Relaxed structures: Ta3Mo3C4

One point defect at a time was put into Ta3Mo3C4: Ta-on-Mo antisite (site 1 of 3); Ta vacancy (site 2 of 3). The perfect cell has 40 atoms. Its lattice was held, and the atoms relaxed.

Ta3Mo3C4 (P4mm), relaxed in r2SCAN+SOC:
{"group": "P4mm", "cell": {"a": 3.115, "c": 12.561}, "sites": [["C", "1a", 0, 0, 0.3313], ["C", "1a", 0, 0, 0.6675], ["C", "1b", 0.5, 0.5, 0.1676], ["C", "1b", 0.5, 0.5, 0.8333], ["Mo", "1a", 0, 0, 0.1614], ["Mo", "1a", 0, 0, 0.4997], ["Mo", "1b", 0.5, 0.5, 0.004], ["Ta", "1a", 0, 0, 0.8376], ["Ta", "1b", 0.5, 0.5, 0.3361], ["Ta", "1b", 0.5, 0.5, 0.6615]]}

A neutral Ta-on-Mo antisite (site 1 of 3) in Ta3Mo3C4 (P4mm), 40-atom cell, relaxed in r2SCAN:
{"group": "I4mm", "cell": {"a": 6.233, "c": 25.111}, "sites": [["C", "2a", 0, 0, 0.083], ["C", "2a", 0, 0, 0.4153], ["C", "2a", 0, 0, 0.5844], ["C", "2a", 0, 0, 0.9146], ["C", "4b", 0, 0.5, 0.0836], ["C", "4b", 0, 0.5, 0.4164], ["C", "8c", 0.2494, 0.2494, 0.834], ["C", "8c", 0.2498, 0.2498, 0.6666], ["Mo", "2a", 0, 0, 0.9986], ["Mo", "4b", 0, 0.5, 0.498], ["Mo", "8c", 0.2408, 0.2408, 0.9185], ["Mo", "8c", 0.2449, 0.2449, 0.2502], ["Ta", "2a", 0, 0, 0.1692], ["Ta", "2a", 0, 0, 0.3321], ["Ta", "2a", 0, 0, 0.4971], ["Ta", "2a", 0, 0, 0.6716], ["Ta", "2a", 0, 0, 0.8295], ["Ta", "4b", 0, 0.5, 0.1694], ["Ta", "4b", 0, 0.5, 0.332], ["Ta", "8c", 0.2498, 0.2498, 0.0821]]}

A neutral Ta-on-Mo antisite (site 1 of 3) in Ta3Mo3C4 (P4mm), 40-atom cell, relaxed in PBEsol:
{"group": "I4mm", "cell": {"a": 6.195, "c": 25.015}, "sites": [["C", "2a", 0, 0, 0.0832], ["C", "2a", 0, 0, 0.4151], ["C", "2a", 0, 0, 0.5841], ["C", "2a", 0, 0, 0.9157], ["C", "4b", 0, 0.5, 0.0833], ["C", "4b", 0, 0.5, 0.4165], ["C", "8c", 0.2496, 0.2496, 0.8339], ["C", "8c", 0.25, 0.25, 0.6668], ["Mo", "2a", 0, 0, 0.9987], ["Mo", "4b", 0, 0.5, 0.4981], ["Mo", "8c", 0.2433, 0.2433, 0.9181], ["Mo", "8c", 0.2483, 0.2483, 0.2503], ["Ta", "2a", 0, 0, 0.1693], ["Ta", "2a", 0, 0, 0.3316], ["Ta", "2a", 0, 0, 0.4975], ["Ta", "2a", 0, 0, 0.6708], ["Ta", "2a", 0, 0, 0.8308], ["Ta", "4b", 0, 0.5, 0.1694], ["Ta", "4b", 0, 0.5, 0.3319], ["Ta", "8c", 0.2497, 0.2497, 0.0821]]}

A neutral Ta vacancy (site 2 of 3) in Ta3Mo3C4 (P4mm), 40-atom cell, relaxed in r2SCAN:
{"group": "I4mm", "cell": {"a": 6.233, "c": 25.111}, "sites": [["C", "2a", 0, 0, 0.0849], ["C", "2a", 0, 0, 0.4145], ["C", "2a", 0, 0, 0.5824], ["C", "2a", 0, 0, 0.9182], ["C", "4b", 0, 0.5, 0.0834], ["C", "4b", 0, 0.5, 0.4161], ["C", "8c", 0.2483, 0.2483, 0.3331], ["C", "8c", 0.2492, 0.2492, 0.1672], ["Mo", "2a", 0, 0, 0.5002], ["Mo", "2a", 0, 0, 0.9959], ["Mo", "4b", 0, 0.5, 0.4977], ["Mo", "8c", 0.2295, 0.2295, 0.7525], ["Mo", "8c", 0.2354, 0.2354, 0.4163], ["Ta", "2a", 0, 0, 0.1707], ["Ta", "2a", 0, 0, 0.6672], ["Ta", "2a", 0, 0, 0.8367], ["Ta", "4b", 0, 0.5, 0.1685], ["Ta", "4b", 0, 0.5, 0.3328], ["Ta", "8c", 0.2485, 0.2485, 0.081]]}

A neutral Ta vacancy (site 2 of 3) in Ta3Mo3C4 (P4mm), 40-atom cell, relaxed in PBEsol:
{"group": "I4mm", "cell": {"a": 6.195, "c": 25.015}, "sites": [["C", "2a", 0, 0, 0.0844], ["C", "2a", 0, 0, 0.4143], ["C", "2a", 0, 0, 0.5822], ["C", "2a", 0, 0, 0.9181], ["C", "4b", 0, 0.5, 0.0831], ["C", "4b", 0, 0.5, 0.4163], ["C", "8c", 0.2468, 0.2468, 0.3332], ["C", "8c", 0.2493, 0.2493, 0.1674], ["Mo", "2a", 0, 0, 0.4999], ["Mo", "2a", 0, 0, 0.9965], ["Mo", "4b", 0, 0.5, 0.4979], ["Mo", "8c", 0.2319, 0.2319, 0.7523], ["Mo", "8c", 0.2366, 0.2366, 0.4163], ["Ta", "2a", 0, 0, 0.1703], ["Ta", "2a", 0, 0, 0.6675], ["Ta", "2a", 0, 0, 0.8362], ["Ta", "4b", 0, 0.5, 0.1685], ["Ta", "4b", 0, 0.5, 0.3326], ["Ta", "8c", 0.2487, 0.2487, 0.0812]]}

A neutral Ta vacancy (site 2 of 3) in Ta3Mo3C4 (P4mm), 40-atom cell, relaxed in r2SCAN+SOC:
{"group": "I4mm", "cell": {"a": 6.23, "c": 25.123}, "sites": [["C", "2a", 0, 0, 0.0849], ["C", "2a", 0, 0, 0.4145], ["C", "2a", 0, 0, 0.5824], ["C", "2a", 0, 0, 0.9182], ["C", "4b", 0, 0.5, 0.0833], ["C", "4b", 0, 0.5, 0.4161], ["C", "8c", 0.2483, 0.2483, 0.3331], ["C", "8c", 0.2492, 0.2492, 0.1672], ["Mo", "2a", 0, 0, 0.5002], ["Mo", "2a", 0, 0, 0.996], ["Mo", "4b", 0, 0.5, 0.4977], ["Mo", "8c", 0.2296, 0.2296, 0.7525], ["Mo", "8c", 0.2354, 0.2354, 0.4163], ["Ta", "2a", 0, 0, 0.1706], ["Ta", "2a", 0, 0, 0.6671], ["Ta", "2a", 0, 0, 0.8367], ["Ta", "4b", 0, 0.5, 0.1684], ["Ta", "4b", 0, 0.5, 0.3328], ["Ta", "8c", 0.2485, 0.2485, 0.0811]]}
